Relaxed structures: CoNiIn2

Films of CoNiIn2 with (110) faces were cut to different thicknesses. Each has the bulk's composition, and bare surfaces. The in-plane lattice was held at the bulk's, and all atoms relaxed.

The (110) surface of CoNiIn2 (P4/mmm), 4.3 Å film, spin-polarized, relaxed in LDA (VASP):
8
Lattice="6.1838 0 0 0 4.3001 0 0 0 15.15" pbc="T T F"
In 1.568 2.15 6.261
In 4.616 2.15 6.261
Ni 3.092 0 6.744
Co 0 0 6.836
Co 0 2.15 8.314
Ni 3.092 2.15 8.406
In 1.568 0 8.889
In 4.616 0 8.889

The (110) surface of CoNiIn2 (P4/mmm), 6.5 Å film, spin-polarized, relaxed in LDA (VASP):
12
Lattice="6.1838 0 0 0 4.3001 0 0 0 17.3" pbc="T T F"
In 1.532 2.15 6.332
In 4.652 2.15 6.332
Co 0 0 6.655
Ni 3.092 0 6.65
In 1.539 0 8.65
In 4.645 0 8.65
Co 0 2.15 8.65
Ni 3.092 2.15 8.65
Co 0 0 10.645
Ni 3.092 0 10.65
In 1.532 2.15 10.968
In 4.652 2.15 10.968

The (110) surface of CoNiIn2 (P4/mmm), 8.6 Å film, spin-polarized, relaxed in LDA (VASP):
16
Lattice="6.1838 0 0 0 4.3001 0 0 0 19.4501" pbc="T T F"
In 1.53 2.15 6.319
In 4.654 2.15 6.319
Ni 3.092 0 6.649
Co 0 0 6.663
Ni 3.092 2.15 8.63
In 1.539 0 8.667
In 4.645 0 8.667
Co 0 2.15 8.67
Co 0 0 10.78
Ni 3.092 0 10.82
In 1.539 2.15 10.783
In 4.645 2.15 10.783
Co 0 2.15 12.787
Ni 3.092 2.15 12.801
In 1.53 0 13.131
In 4.654 0 13.131
